Relaxed structures: MgSiO3

One point defect at a time was put into MgSiO3: O vacancy; Si-on-Mg antisite; H interstitial. The perfect cell has 40 atoms. Its lattice was held, and the atoms relaxed.

A neutral O vacancy in MgSiO3 (R-3), 40-atom cell, relaxed in LDA:
39
Lattice="4.701 -2.7141 4.4747 0 5.4282 4.4747 -4.701 -2.7141 4.4747" pbc="T T T"
Si -0.017 0.003 2.119
O 0.587 -1.305 3.234
O 0.836 1.171 3.233
O -1.44 0.139 3.252
Mg -2.347 -1.364 4.132
Mg 2.348 -1.354 4.135
Mg 0.003 2.728 4.123
Mg -0.007 0.009 4.821
O -3.185 -2.522 5.727
O 1.5 -2.528 5.701
O -0.918 -1.491 5.733
O 3.748 -1.519 5.734
O -2.944 -0.043 5.718
O 1.75 -0.04 5.713
O -0.839 1.555 5.716
O 1.43 2.577 5.715
O -0.592 4.023 5.72
Si 0.016 -2.704 6.593
Si -2.348 1.364 6.589
Si 2.352 1.36 6.582
Si -2.354 -1.353 6.839
Si 0.001 2.717 6.833
Si 2.265 -1.367 6.882
O 0.601 -3.997 7.72
O -1.402 -2.543 7.731
O -1.751 0.051 7.702
O 2.941 0.065 7.705
O -3.774 1.516 7.698
O 0.921 1.497 7.699
O -1.511 2.525 7.704
O 3.193 2.532 7.694
Mg 0.07 -0.113 8.499
Mg -0.024 -2.767 9.345
Mg -2.318 1.349 9.299
Mg 2.35 1.356 9.289
O -0.831 -1.163 10.178
O 1.429 -0.146 10.177
O -0.579 1.319 10.208
Si 0 0.012 11.288

A neutral Si-on-Mg antisite in MgSiO3 (R-3), 40-atom cell, relaxed in LDA:
{"group": "R3", "cell": {"a": 9.402, "c": 13.424}, "sites": [["Mg", "3a", 0, 0, 0.3577], ["Mg", "9b", 0.0009, 0.5026, 0.6386], ["Mg", "9b", 0.0046, 0.503, 0.3604], ["O", "9b", 0.0007, 0.6939, 0.5766], ["O", "9b", 0.0052, 0.1872, 0.568], ["O", "9b", 0.0158, 0.1604, 0.2389], ["O", "9b", 0.0214, 0.3522, 0.0912], ["O", "9b", 0.0235, 0.851, 0.0917], ["O", "9b", 0.1483, 0.6735, 0.091], ["O", "9b", 0.1629, 0.1544, 0.772], ["O", "9b", 0.1767, 0.0271, 0.9124], ["Si", "3a", 0, 0, 0.1564], ["Si", "3a", 0, 0, 0.6263], ["Si", "3a", 0, 0, 0.8458], ["Si", "9b", 0.003, 0.5015, 0.8388], ["Si", "9b", 0.1647, 0.8302, 0.4915]]}

A neutral H interstitial in MgSiO3 (R-3), 40-atom cell, relaxed in LDA:
41
Lattice="4.701 -2.7141 4.4747 0 5.4282 4.4747 -4.701 -2.7141 4.4747" pbc="T T T"
Si -0.026 -0.073 2.166
O -1.471 0.075 3.232
O 0.57 -1.373 3.272
O 0.785 1.04 3.354
Mg 2.321 -1.413 4.137
Mg -2.36 -1.419 4.215
Mg 0.014 2.668 4.154
Mg -0.014 -0.051 4.903
O -2.9 0.325 5.356
O 1.512 -2.547 5.723
O -0.932 -1.56 5.737
O 3.78 -1.561 5.749
O 1.795 -0.076 5.724
O 1.439 2.527 5.749
O -0.594 3.963 5.75
O -3.233 -2.621 5.764
O -0.817 1.53 5.784
Si 0.006 -2.734 6.603
Si 2.367 1.326 6.615
Si -2.336 1.392 6.658
Si 2.357 -1.389 6.816
Si 0.011 2.671 6.87
Si -2.387 -1.465 6.958
O 0.815 -1.517 7.667
O -1.786 0.048 7.718
O 2.957 0.003 7.724
O -3.783 1.464 7.71
O 0.946 1.463 7.738
O 3.201 2.487 7.738
O 0.585 -4.021 7.764
O -1.423 -2.618 7.773
O -1.503 2.491 7.771
Mg -0.014 0.003 8.633
H 1.914 -1.743 9.057
Mg -0.079 -2.772 9.34
Mg -2.353 1.31 9.347
Mg 2.374 1.346 9.318
O -0.825 -1.173 10.211
O -0.602 1.288 10.245
O 1.446 -0.056 10.284
Si 0.009 0 11.347
